Al4As3Sb (R3m)

The starting structure is that of AlAs (F-43m), with 1/4 of the As replaced by Sb in one ordered arrangement.

How was it computed?
PBE: plane-wave DFT (VASP), gave the structure
HSE06: hybrid DFT (VASP), at the PBE geometry
PET-MAD-S 1.6+D3(BJ): machine-learned potential, relaxed for itself

Computing times, on virtual CPUs of a shared server
Method | k-points | One run
PBE (VASP) | 7×7×7 | 85 s on 1 CPU
HSE06 (VASP) | 4×4×4 | 3 min on 6 CPUs
PET-MAD-S 1.6+D3(BJ) | n/a | under 1 s on 1 CPU
One run is the wall time to compute the 8-atom cell from scratch, at fixed geometry with those k-points, plus any analysis of its bands, orbitals and charges, which differs between methods.

Spin-orbit coupling is left out of the properties listed below, though the crystal holds Sb.

Where are the atoms?
The crystal is trigonal (R3m). Its primitive cell in fractional coordinates:
a, b, c = 4.141, 4.141, 13.755 Å; α, β, γ = 90°, 98.66°, 60°
Al 0.0027 0.9987 0.004
Al 0.4972 0.2514 0.2459
Al 0.9914 0.5043 0.4871
Al 0.5081 0.7459 0.7622
As 0.3749 0.3126 0.0623
As 0.8693 0.5654 0.3039
As 0.8803 0.0599 0.8204
Sb 0.3762 0.8119 0.5642

What does the calculation predict?
Band gap (eV): PBE gives 0.61, HSE06 gives 1.38
Formation energy (eV/atom): PBE gives −0.378, PET-MAD-S 1.6+D3(BJ) gives −0.475
Volume per atom (Å³): PBE gives 25.15, PET-MAD-S 1.6+D3(BJ) gives 24.12
Bulk modulus (GPa): PBE gives 61, PET-MAD-S 1.6+D3(BJ) gives 65

In PBE the gap is direct; the valence edge is mainly Sb p; the conduction edge is mainly As s and Al s.

What is known of its stability?
At 0 K, PBE finds no imaginary vibration at the zone centre.